Crystal record: Hg2Cd2S3Te (P4mm)

Hg2Cd2S3Te was built from Pb2Cd2S3Te (P4mm; itself made from PbS by substitution) by replacing Pb by Hg.

The geometry is from r2SCAN (VASP, 450 eV cutoff) under symmetry constraints. Values from PBEsol (VASP) and the machine-learned potential MACE-MPA-0 follow a separate relaxation.

Computing times, on virtual CPUs of a shared Intel Xeon server
Method | k-points | One run
r2SCAN (VASP) | 9×9×4 | not given
r2SCAN (GPAW) | 9×9×4 | 2.4 min on 8 CPUs
PBEsol (VASP) | 9×9×4 | not given
SCAN (VASP) | 9×9×4 | not given
HLE17 (VASP) | 9×9×4 | not given
HSE06 (VASP) | 8×8×4 | not given
MACE-MPA-0 | n/a | under 1 s on 1 CPU
One run is the wall time to compute the 8-atom cell from scratch, at fixed geometry with those k-points, plus any analysis of its bands, orbitals and charges, which differs between methods. HSE06 (VASP) takes its exact exchange from every second k-point along each axis.

A machine-learned potential finds that this structure, once disturbed, distorts and gains at least 85 meV per atom. The formation energy's elemental references include the S8 molecule. The density of states is a broadened average over interpolated bands, and can be 20% or more from the value at the Fermi level itself.

Property | r2SCAN | PBEsol | MACE-MPA-0
Formation energy (eV/atom) | −0.331 | −0.246 | −0.243
Volume per atom (Å³) | 23.94 | 22.74 | 25.06
Bulk modulus (GPa) | n/a | n/a | 49
Density of states at E_F (states/eV per atom) | 0.15 | 0.18 | n/a

It has no band gap in r2SCAN. It has none in HSE06 either.

At 0 K, MACE-MPA-0 finds it unstable, with imaginary vibration in a supercell of 32 atoms (down to 147i cm⁻¹).

The crystal is tetragonal (P4mm). Its primitive cell in POSCAR format:
Hg2Cd2S3Te
1.0
3.8482 0 0
0 3.8482 0
0 0 12.9322
S Cd Te Hg
3 2 1 2
Direct
0.5 0.5 0.5392
0 0 0.7692
0.5 0.5 0.9989
0 0 0.9661
0.5 0.5 0.739
0 0 0.2755
0.5 0.5 0.2028
0 0 0.5093